Computed properties of BaCo4InO7 (F-43m)

This crystal was built from BaFe4InO7 (F-43m) by replacing Fe by Co.

Structure relaxed by r2SCAN in the program VASP. Relaxed separately: PBEsol (Quantum ESPRESSO) and the machine-learned potential MACE-MPA-0.

Computing times, on virtual CPUs of a shared Intel Xeon server
Method | k-points | One run
r2SCAN (VASP) | 6×6×6 | not given
PBEsol (Quantum ESPRESSO) | 6×6×6 | 4 min on 8 CPUs
MACE-MPA-0 | n/a | under 1 s on 1 CPU
One run is the wall time to compute the 13-atom cell from scratch, at fixed geometry with those k-points, plus any analysis of its bands, orbitals and charges, which differs between methods.

r2SCAN often misses the gap of magnetic compounds like this one. The spins were started parallel, and another order may lie lower.

The crystal is cubic (F-43m). Its primitive cell in POSCAR format:
BaCo4InO7
1.0
0 4.3978 4.3978
4.3978 0 4.3978
4.3978 4.3978 0
O Co In Ba
7 4 1 1
Direct
0.5 0.5 0.5
0.9981 0.5019 0.5019
0.9981 0.9981 0.5019
0.5019 0.9981 0.9981
0.5019 0.5019 0.9981
0.5019 0.9981 0.5019
0.9981 0.5019 0.9981
0.3738 0.8787 0.3738
0.3738 0.3738 0.8787
0.3738 0.3738 0.3738
0.8787 0.3738 0.3738
0.75 0.75 0.75
0 0 0

In has 6 O at 2.18 Å; Co has 4 O at 1.91 to 1.92 Å.

Property | Method and value
Formation energy (eV/atom) | r2SCAN gives −1.626, PBEsol gives −1.286
Spin moment per atom (μB) | r2SCAN gives 1.00, PBEsol gives 1.00
Volume per atom (Å³) | r2SCAN gives 13.09, PBEsol gives 12.62, MACE-MPA-0 gives 13.81

It has no band gap in r2SCAN. The hybrid HSE06 in the program VASP has no result, as it failed a test of convergence. PBEsol+DMFT in the program w2dynamics has no result, as its Monte Carlo chains stayed in different states.

At 0 K, MACE-MPA-0 finds it unstable, with imaginary vibration at the zone centre (down to 86i cm⁻¹).